Relaxed structures: LiVF3

In LiVF3, every V atom was replaced by Nb or Ta. Each began in the structure of LiVF3, and the atoms and the lattice relaxed within its symmetry.

LiVF3 (R-3), spin-polarized, relaxed in PBE (CP2K):
{"group": "R-3", "cell": {"a": 5.107, "c": 14.832}, "sites": [["F", "18f", 0.0017, 0.3136, 0.7511], ["Li", "6c", 0, 0, 0.1429], ["V", "6c", 0, 0, 0.3403]]}

LiNbF3 (R-3), relaxed in PBE (CP2K):
{"group": "R-3", "cell": {"a": 4.77, "c": 16.956}, "sites": [["F", "18f", 0.0072, 0.3212, 0.2403], ["Li", "6c", 0, 0, 0.1513], ["Nb", "6c", 0, 0, 0.3354]]}

LiTaF3 (R-3), relaxed in PBE (CP2K):
{"group": "R-3", "cell": {"a": 4.721, "c": 17.155}, "sites": [["F", "18f", 0.0099, 0.3618, 0.906], ["Li", "6c", 0, 0, 0.1486], ["Ta", "6c", 0, 0, 0.3349]]}

LiTaF3 (R-3), held on the lattice of LiVF3, relaxed in PBEsol (VASP):
{"group": "R-3", "cell": {"a": 4.828, "c": 15.072}, "sites": [["F", "18f", 0.0138, 0.3631, 0.8995], ["Li", "6c", 0, 0, 0.1441], ["Ta", "6c", 0, 0, 0.3362]]}

LiTaF3 (R-3), held on the lattice of LiVF3, relaxed in PBE (CP2K):
{"group": "R-3", "cell": {"a": 5.108, "c": 14.827}, "sites": [["F", "18f", 0.0119, 0.3141, 0.2332], ["Li", "6c", 0, 0, 0.1378], ["Ta", "6c", 0, 0, 0.3368]]}
